Relaxed structures: Hf3Si3N8

In Hf3Si3N8, one N atom in 16 (next to 3 Si) was replaced by C, O or S. All runs used one cell of 28 atoms, in which the atoms and the lattice relaxed.

C substituting for N (next to 3 Si) in Hf3Si3N8 (R3), 1 in 16, spin-polarized, relaxed in PBEsol (VASP):
{"group": "R3", "cell": {"a": 9.202, "c": 13.271}, "sites": [["C", "3a", 0, 0, 0.5407], ["Hf", "9b", 0.2127, 0.4286, 0.447], ["Hf", "9b", 0.2138, 0.4286, 0.948], ["N", "3a", 0, 0, 0.037], ["N", "3a", 0, 0, 0.2401], ["N", "3a", 0, 0, 0.7341], ["N", "9b", 0.0096, 0.4624, 0.4715], ["N", "9b", 0.0177, 0.4737, 0.974], ["N", "9b", 0.1085, 0.7561, 0.1004], ["N", "9b", 0.1126, 0.7501, 0.5994], ["Si", "9b", 0.1666, 0.7261, 0.2215], ["Si", "9b", 0.175, 0.7255, 0.7208]]}

O substituting for N (next to 3 Si) in Hf3Si3N8 (R3), 1 in 16, relaxed in PBEsol (VASP):
{"group": "R3", "cell": {"a": 9.197, "c": 13.364}, "sites": [["Hf", "9b", 0.2059, 0.4265, 0.9485], ["Hf", "9b", 0.2073, 0.428, 0.4478], ["N", "3a", 0, 0, 0.0394], ["N", "3a", 0, 0, 0.2473], ["N", "3a", 0, 0, 0.7423], ["N", "9b", 0.0025, 0.4576, 0.971], ["N", "9b", 0.0053, 0.4623, 0.471], ["N", "9b", 0.1109, 0.7492, 0.5994], ["N", "9b", 0.1121, 0.7504, 0.0987], ["O", "3a", 0, 0, 0.5391], ["Si", "9b", 0.1641, 0.7231, 0.2205], ["Si", "9b", 0.1716, 0.722, 0.7206]]}

S substituting for N (next to 3 Si) in Hf3Si3N8 (R3), 1 in 16, relaxed in PBEsol (VASP):
{"group": "R3", "cell": {"a": 9.515, "c": 13.141}, "sites": [["Hf", "9b", 0.1931, 0.4314, 0.45], ["Hf", "9b", 0.2013, 0.4334, 0.9539], ["N", "3a", 0, 0, 0.0381], ["N", "3a", 0, 0, 0.2542], ["N", "3a", 0, 0, 0.7525], ["N", "9b", 0.0094, 0.4715, 0.9743], ["N", "9b", 0.098, 0.7556, 0.097], ["N", "9b", 0.1167, 0.7465, 0.5961], ["N", "9b", 0.1201, 0.3451, 0.8047], ["S", "3a", 0, 0, 0.5095], ["Si", "9b", 0.1384, 0.7234, 0.2195], ["Si", "9b", 0.1788, 0.7243, 0.7198]]}
